Tetragonal Hf2RuCu from first principles

This crystal was derived from Hf2RuRh (P4/mmm) by replacing Rh by Cu.

Method
Our DFT code relaxed the cell in PBEsol, with our DFT code's soft PAW datasets, plane waves to 420 eV, Gaussian smearing of 0.1 eV. A copy was also relaxed with the machine-learned potential PET-OMat-S.

Computing times, on virtual CPUs of a shared Intel Xeon server
Method | k-points | One run
PBEsol (our DFT code) | 13×13×6 | 61 s on 1 CPU
r2SCAN (our DFT code) | 13×13×6 | 77 s on 1 CPU
MS-PBEl (VASP) | 13×13×6 | not given
HSE06 (our DFT code) | 11×11×5 | 59 s on 6 CPUs
PET-OMat-S | n/a | under 1 s on 1 CPU
One run is the wall time to compute the 4-atom cell from scratch, at fixed geometry with those k-points, plus any analysis of its bands, orbitals and charges, which differs between methods.

The plasma energy is the unscreened one, from the bands' slopes on the Fermi surface, which was sampled on a fine grid of its own, and not on the k-mesh. It is not the plasmon's energy, which is shifted by transitions between bands. Among metals that have been measured, Drude fits to optical data mostly come within 10% of such values for simple and noble metals. They are up to about 40% lower for transition metals and their compounds, and lower still for strongly correlated ones. The mean over directions is a root mean square. Spin-orbit coupling can matter with Hf: in tests on metals with 5d elements, it lowered the plasma energy by 5% typically and 17% at most. The resistivity is only the part that phonons cause in a perfect, ordered crystal, by the Boltzmann equation with harmonic phonons and no thermal expansion. In tests, half of 74 compounds measured 1.1 to 2 times r2SCAN's value, or 1.2 to 2.1 times PBEsol's, in part from their defects. A quarter measured more, carbides often several times as much, and a few about a third less than was computed. Spin-orbit coupling is left out, and can matter with Hf: in tests with Ta, W, Re, Ir and Pt, leaving it out put the resistivity 4 to 36% low. The mean over directions is the inverse of the mean conductivity, and is near a polycrystal's value.

Structure
The crystal is tetragonal (P4/mmm). Its primitive cell in JSON:
{"lattice_angstrom": [[3.1895, 0.0, 0.0], [0.0, 3.1895, 0.0], [0.0, 0.0, 6.4793]], "species": ["Ru", "Cu", "Hf", "Hf"], "fractional": [[0.5, 0.5, 0.0], [0.5, 0.5, 0.5], [0.0, 0.0, 0.2495], [0.0, 0.0, 0.7505]]}

Properties
Property | PBEsol | PET-OMat-S
Formation energy (eV/atom) | −0.416 | −0.441
Volume per atom (Å³) | 16.48 | 17.02
Resistivity from phonons at 300 K (mean over directions), in μΩ cm | 33.2 | n/a
Drude plasma energy (mean over directions), in eV | 4.48 | n/a

It has no band gap in PBEsol. It has none in HSE06 either.

Stability
At 0 K, PBEsol finds no imaginary vibration in a supercell of 128 atoms, though r2SCAN in our DFT code finds an imaginary vibration in a supercell of 128 atoms, which may only come from too few k-points.